Monoclinic TiTa2W2Cr from first principles

The starting structure is that of ZrVW (Imma), with V replaced by equal parts of Ti and Cr and Zr replaced by Ta in one ordered arrangement.

The DFT code relaxed the cell in PBEsol, with the DFT code's soft PAW datasets, plane waves to 420 eV, Gaussian smearing of 0.1 eV. A copy was also relaxed with the machine-learned potential SevenNet-l3i5.

Computing times, on virtual CPUs of a shared Intel Xeon (Granite Rapids) server
Method | k-points | One run
PBEsol | 8×8×8 | 2.2 min on 1 CPU
r2SCAN+rVV10 | 8×8×8 | 2.3 min on 1 CPU
SevenNet-l3i5 | n/a | under 1 s on 1 CPU
One run is the wall time to compute the 6-atom cell from scratch, at fixed geometry with those k-points, plus any analysis of its bands, orbitals and charges, which differs between methods.

The density of states is a broadened average over interpolated bands, and can be 20% or more from the value at the Fermi level itself. The properties listed below are for a state with no moment on Cr. The k-mesh alone can make changes of about 3% in the density of states, so its trend here is hardly resolved.

The crystal is monoclinic (C2/m). Its primitive cell in POSCAR format:
TiTa2W2Cr
1.0
4.351 -2.5964 0.0004
4.351 2.5964 0.0004
-2.7856 0 4.2329
Ti Cr Ta W
1 1 2 2
Direct
0.5 0.5 0.5
0.5 0.5 0
0.8761 0.8761 0.6279
0.1239 0.1239 0.3721
0 0.5 0
0.5 0 0

At 0 K, PBEsol finds no imaginary vibration at the zone centre.

Property | Method and value
Formation energy (eV/atom) | PBEsol gives −0.057, SevenNet-l3i5 gives −0.106
Volume per atom (Å³) | PBEsol gives 15.94, SevenNet-l3i5 gives 16.39
Bulk modulus (GPa) | PBEsol gives 239, SevenNet-l3i5 gives 225
Density of states at E_F (states/eV per atom) | PBEsol gives 0.44
Shear modulus (GPa) | PBEsol gives 98, SevenNet-l3i5 gives 57
Highest phonon at Γ (cm⁻¹) | PBEsol gives 413, SevenNet-l3i5 gives 314

It has no band gap in PBEsol, and the states at the Fermi level are mainly Ta d, Cr d and W d.